Relaxed structures: Y2Ni4AlSi3

In Y2Ni4AlSi3, one Si atom in 9 (4-fold site) was replaced by Ge or Bi. All runs used one cell of 30 atoms, in which the atoms and the lattice relaxed.

Y2Ni4AlSi3 (C222), relaxed in r2SCAN:
{"group": "C222", "cell": {"a": 5.575, "b": 5.588, "c": 9.618}, "sites": [["Al", "2c", 0, 0.5, 0.5], ["Ni", "2a", 0, 0, 0], ["Ni", "2b", 0, 0.5, 0], ["Ni", "4k", 0.25, 0.25, 0.636], ["Si", "2d", 0, 0, 0.5], ["Si", "4k", 0.25, 0.25, 0.8742], ["Y", "4k", 0.25, 0.25, 0.2464]]}

Y2Ni4AlSi3 (C222), relaxed in PBEsol:
{"group": "C222", "cell": {"a": 5.548, "b": 5.559, "c": 9.567}, "sites": [["Al", "2c", 0, 0.5, 0.5], ["Ni", "2a", 0, 0, 0], ["Ni", "2b", 0, 0.5, 0], ["Ni", "4k", 0.25, 0.25, 0.636], ["Si", "2d", 0, 0, 0.5], ["Si", "4k", 0.25, 0.25, 0.8735], ["Y", "4k", 0.25, 0.25, 0.2458]]}

Y2Ni4AlSi3 (C222), relaxed in HISS:
{"group": "C222", "cell": {"a": 5.606, "b": 5.616, "c": 9.407}, "sites": [["Al", "2c", 0, 0.5, 0.5], ["Ni", "2a", 0, 0, 0], ["Ni", "2b", 0, 0.5, 0], ["Ni", "4k", 0.25, 0.25, 0.6349], ["Si", "2d", 0, 0, 0.5], ["Si", "4k", 0.25, 0.25, 0.8784], ["Y", "4k", 0.25, 0.25, 0.2444]]}

Ge substituting for Si (4-fold site) in Y2Ni4AlSi3 (C222), 1 in 9, relaxed in r2SCAN:
{"group": "C222", "cell": {"a": 5.599, "b": 16.754, "c": 9.636}, "sites": [["Al", "2c", 0, 0.5, 0.5], ["Al", "4h", 0, 0.1677, 0.5], ["Ge", "2d", 0, 0, 0.5], ["Ni", "2a", 0, 0, 0], ["Ni", "2b", 0, 0.5, 0], ["Ni", "4g", 0, 0.1668, 0], ["Ni", "4g", 0, 0.3332, 0], ["Ni", "4k", 0.25, 0.25, 0.6368], ["Ni", "8l", 0.2446, 0.4147, 0.3619], ["Si", "4h", 0, 0.3327, 0.5], ["Si", "4k", 0.25, 0.25, 0.8747], ["Si", "8l", 0.2499, 0.4166, 0.1249], ["Y", "4k", 0.25, 0.25, 0.2457], ["Y", "8l", 0.2499, 0.0835, 0.7546]]}

Ge substituting for Si (4-fold site) in Y2Ni4AlSi3 (C222), 1 in 9, relaxed in PBEsol:
{"group": "C222", "cell": {"a": 5.57, "b": 16.672, "c": 9.585}, "sites": [["Al", "2c", 0, 0.5, 0.5], ["Al", "4h", 0, 0.1675, 0.5], ["Ge", "2d", 0, 0, 0.5], ["Ni", "2a", 0, 0, 0], ["Ni", "2b", 0, 0.5, 0], ["Ni", "4g", 0, 0.1668, 0], ["Ni", "4g", 0, 0.3332, 0], ["Ni", "4k", 0.25, 0.25, 0.6368], ["Ni", "8l", 0.2446, 0.4148, 0.3619], ["Si", "4h", 0, 0.3327, 0.5], ["Si", "4k", 0.25, 0.25, 0.874], ["Si", "8l", 0.25, 0.4166, 0.1255], ["Y", "4k", 0.25, 0.25, 0.2452], ["Y", "8l", 0.2499, 0.0835, 0.7552]]}

Ge substituting for Si (4-fold site) in Y2Ni4AlSi3 (C222), 1 in 9, relaxed in HSE06:
{"group": "C222", "cell": {"a": 5.638, "b": 16.864, "c": 9.491}, "sites": [["Al", "2c", 0, 0.5, 0.5], ["Al", "4h", 0, 0.1675, 0.5], ["Ge", "2d", 0, 0, 0.5], ["Ni", "2a", 0, 0, 0], ["Ni", "2b", 0, 0.5, 0], ["Ni", "4g", 0, 0.1669, 0], ["Ni", "4g", 0, 0.3332, 0], ["Ni", "4k", 0.25, 0.25, 0.6356], ["Ni", "8l", 0.2445, 0.4148, 0.3629], ["Si", "4h", 0, 0.3328, 0.5], ["Si", "4k", 0.25, 0.25, 0.8774], ["Si", "8l", 0.2499, 0.0834, 0.122], ["Y", "4k", 0.25, 0.25, 0.2441], ["Y", "8l", 0.2499, 0.0836, 0.7563]]}

Bi substituting for Si (4-fold site) in Y2Ni4AlSi3 (C222), 1 in 9, relaxed in r2SCAN:
{"group": "C222", "cell": {"a": 5.653, "b": 16.904, "c": 9.711}, "sites": [["Al", "2c", 0, 0.5, 0.5], ["Al", "4h", 0, 0.1724, 0.5], ["Bi", "2d", 0, 0, 0.5], ["Ni", "2a", 0, 0, 0], ["Ni", "2b", 0, 0.5, 0], ["Ni", "4g", 0, 0.1675, 0], ["Ni", "4g", 0, 0.3329, 0], ["Ni", "4k", 0.25, 0.25, 0.6399], ["Ni", "8l", 0.2307, 0.4096, 0.356], ["Si", "4h", 0, 0.3313, 0.5], ["Si", "4k", 0.25, 0.25, 0.8767], ["Si", "8l", 0.249, 0.0835, 0.1216], ["Y", "4k", 0.25, 0.25, 0.2423], ["Y", "8l", 0.2464, 0.4146, 0.7622]]}

Bi substituting for Si (4-fold site) in Y2Ni4AlSi3 (C222), 1 in 9, relaxed in PBEsol:
{"group": "C222", "cell": {"a": 5.623, "b": 16.818, "c": 9.66}, "sites": [["Al", "2c", 0, 0.5, 0.5], ["Al", "4h", 0, 0.172, 0.5], ["Bi", "2d", 0, 0, 0.5], ["Ni", "2a", 0, 0, 0], ["Ni", "2b", 0, 0.5, 0], ["Ni", "4g", 0, 0.1676, 0], ["Ni", "4g", 0, 0.3328, 0], ["Ni", "4k", 0.25, 0.25, 0.64], ["Ni", "8l", 0.2306, 0.4095, 0.3559], ["Si", "4h", 0, 0.3312, 0.5], ["Si", "4k", 0.25, 0.25, 0.876], ["Si", "8l", 0.2489, 0.0834, 0.122], ["Y", "4k", 0.25, 0.25, 0.242], ["Y", "8l", 0.2467, 0.4148, 0.7627]]}

Bi substituting for Si (4-fold site) in Y2Ni4AlSi3 (C222), 1 in 9, relaxed in HISS:
{"group": "C222", "cell": {"a": 5.668, "b": 16.968, "c": 9.528}, "sites": [["Al", "2c", 0, 0.5, 0.5], ["Al", "4h", 0, 0.1722, 0.5], ["Bi", "2d", 0, 0, 0.5], ["Ni", "2a", 0, 0, 0], ["Ni", "2b", 0, 0.5, 0], ["Ni", "4g", 0, 0.1677, 0], ["Ni", "4g", 0, 0.3328, 0], ["Ni", "4k", 0.25, 0.25, 0.6391], ["Ni", "8l", 0.2319, 0.4102, 0.3564], ["Si", "4h", 0, 0.3316, 0.5], ["Si", "4k", 0.25, 0.25, 0.88], ["Si", "8l", 0.2488, 0.0834, 0.1175], ["Y", "4k", 0.25, 0.25, 0.2413], ["Y", "8l", 0.2467, 0.4144, 0.7631]]}

Bi substituting for Si (4-fold site) in Y2Ni4AlSi3 (C222), 1 in 9, relaxed in HSE06:
{"group": "C222", "cell": {"a": 5.684, "b": 17.01, "c": 9.572}, "sites": [["Al", "2c", 0, 0.5, 0.5], ["Al", "4h", 0, 0.1721, 0.5], ["Bi", "2d", 0, 0, 0.5], ["Ni", "2a", 0, 0, 0], ["Ni", "2b", 0, 0.5, 0], ["Ni", "4g", 0, 0.1677, 0], ["Ni", "4g", 0, 0.3328, 0], ["Ni", "4k", 0.25, 0.25, 0.6388], ["Ni", "8l", 0.2312, 0.4099, 0.3569], ["Si", "4h", 0, 0.3313, 0.5], ["Si", "4k", 0.25, 0.25, 0.8788], ["Si", "8l", 0.2488, 0.0834, 0.1189], ["Y", "4k", 0.25, 0.25, 0.2412], ["Y", "8l", 0.2466, 0.4145, 0.7632]]}
